Computed properties of Mg3ZnS2SeTe (Pm)

This crystal was built from Zn4S2SeTe (Pm; itself made from ZnSe by substitution) by replacing 75% of the Zn by Mg in an ordered pattern.

We optimised the atoms and lattice with plane-wave r2SCAN in our DFT code, keeping the symmetry. We then ran the hybrid HSE06 (VASP) on the result. For comparison we relaxed it with PBEsol (our DFT code).

Computing times, on virtual CPUs of a shared AMD EPYC server
Method | k-points | One run
r2SCAN (our DFT code) | 4×6×4 | 64 s on 1 CPU
PBEsol (our DFT code) | 4×6×4 | 46 s on 1 CPU
HISS (our DFT code) | 2×4×2 | 64 s on 1 CPU
HSE06 (VASP) | 2×4×2 | not given
One run is the wall time to compute the 8-atom cell from scratch, at fixed geometry with those k-points, plus any analysis of its bands, orbitals and charges, which differs between methods.

Spin-orbit coupling is left out of the properties listed below, though the crystal holds Te. The formation energy's elemental references include the S8 molecule.

Property | Method and value
Band gap (eV) | r2SCAN gives 2.67, HSE06 gives 2.94, PBEsol gives 2.00
Formation energy (eV/atom) | r2SCAN gives −1.303, PBEsol gives −1.082
Volume per atom (Å³) | r2SCAN gives 25.11, PBEsol gives 24.84
Mean static permittivity | r2SCAN gives 7.6, PBEsol gives 8.2
Bulk modulus (GPa) | PBEsol gives 52
Harmonic-mean electron mass (m_e) | r2SCAN gives 0.223, PBEsol gives 0.195

In r2SCAN the gap is direct; the valence edge is mainly Te p.

At 0 K, r2SCAN finds no imaginary vibration at the zone centre. Its r2SCAN energy of mixing from Zn4S2SeTe and Mg4S2SeTe in the Pm structure is −20 meV/atom.

data_Mg3ZnS2SeTe
_symmetry_space_group_name_H-M 'Pm'
_symmetry_Int_Tables_number 6
_cell_length_a 6.694
_cell_length_b 4.178
_cell_length_c 7.183
_cell_angle_alpha 90
_cell_angle_beta 90.52
_cell_angle_gamma 90
loop_
_atom_site_label
_atom_site_fract_x
_atom_site_fract_y
_atom_site_fract_z
S1 0.634 0 0.3411
S2 0.1159 0 0.6606
Zn1 0.985 0 0.3568
Mg1 0.543 0.5 0.1775
Mg2 0.9988 0.5 0.8064
Mg3 0.4853 0 0.6538
Se1 0.6152 0.5 0.825
Te1 0.1228 0.5 0.1789

Zn has 2 S at 2.34 to 2.35 and 2 Te at 2.62 Å.